Relaxed structures: TiSi

The outermost plane of Si on both faces of a (010) film of TiSi was replaced by C, Al or Cu. The film has 20 atoms in its cell. They relaxed, at the in-plane lattice that an earlier step gave it.

A (010) film of TiSi, about 9 Å thick, relaxed in PBE:
20
Lattice="5.0085 0 0 0 6.534 0 0 0 20.2965" pbc="T T F"
Si 3.067 0.259 6.396
Si 4.446 3.526 6.396
Ti 0.578 1.14 6.675
Ti 1.926 4.407 6.675
Ti 3.116 2.124 8.273
Si 0.701 2.993 8.345
Ti 4.396 5.391 8.273
Si 1.804 6.26 8.345
Si 3.263 0.306 10.148
Ti 0.662 1.169 10.148
Si 4.25 3.573 10.148
Ti 1.842 4.436 10.148
Ti 3.116 2.124 12.023
Si 0.701 2.993 11.952
Ti 4.396 5.391 12.023
Si 1.804 6.26 11.952
Ti 0.578 1.14 13.621
Ti 1.926 4.407 13.621
Si 3.067 0.259 13.901
Si 4.446 3.526 13.901

A (010) film of TiSi, about 9 Å thick, with C for the outermost Si, relaxed in PBE:
20
Lattice="5.0085 0 0 0 6.534 0 0 0 20.5048" pbc="T T F"
Ti 4.939 1.213 6.864
Ti 2.573 4.48 6.864
C 3.22 0.115 7.09
C 4.293 3.382 7.09
Si 0.766 3.091 8.32
Si 1.739 6.358 8.32
Ti 3.119 2.099 8.459
Ti 4.394 5.366 8.459
Si 3.152 0.263 10.252
Ti 0.607 1.209 10.252
Si 4.361 3.53 10.252
Ti 1.897 4.476 10.252
Ti 3.119 2.099 12.046
Ti 4.394 5.366 12.046
Si 0.766 3.091 12.185
Si 1.739 6.358 12.185
C 3.22 0.115 13.414
C 4.293 3.382 13.414
Ti 4.939 1.213 13.641
Ti 2.573 4.48 13.641

A (010) film of TiSi, about 9 Å thick, with Al for the outermost Si, relaxed in PBE:
20
Lattice="5.0085 0 0 0 6.534 0 0 0 20.5048" pbc="T T F"
Al 3.378 0.134 6.287
Al 4.135 3.401 6.287
Ti 0.875 1.243 6.676
Ti 1.629 4.51 6.676
Ti 3.062 2.119 8.448
Si 0.611 3.02 8.399
Ti 4.451 5.386 8.448
Si 1.893 6.287 8.399
Si 3.297 0.289 10.252
Ti 0.705 1.188 10.252
Si 4.215 3.556 10.252
Ti 1.799 4.455 10.252
Ti 3.062 2.119 12.057
Si 0.611 3.02 12.106
Ti 4.451 5.386 12.057
Si 1.893 6.287 12.106
Ti 0.875 1.243 13.829
Ti 1.629 4.51 13.829
Al 3.378 0.134 14.218
Al 4.135 3.401 14.218

A (010) film of TiSi, about 9 Å thick, with Cu for the outermost Si, relaxed in PBE:
20
Lattice="5.0085 0 0 0 6.534 0 0 0 20.5048" pbc="T T F"
Cu 3.167 0.257 6.489
Cu 4.346 3.524 6.489
Ti 0.566 1.14 6.798
Ti 1.938 4.407 6.798
Ti 3.135 2.117 8.432
Si 0.695 3.009 8.421
Ti 4.377 5.384 8.432
Si 1.809 6.276 8.421
Si 3.245 0.294 10.252
Ti 0.659 1.167 10.252
Si 4.268 3.561 10.252
Ti 1.845 4.434 10.252
Ti 3.135 2.117 12.073
Si 0.695 3.009 12.083
Ti 4.377 5.384 12.073
Si 1.809 6.276 12.083
Ti 0.566 1.14 13.706
Ti 1.938 4.407 13.706
Cu 3.167 0.257 14.015
Cu 4.346 3.524 14.015
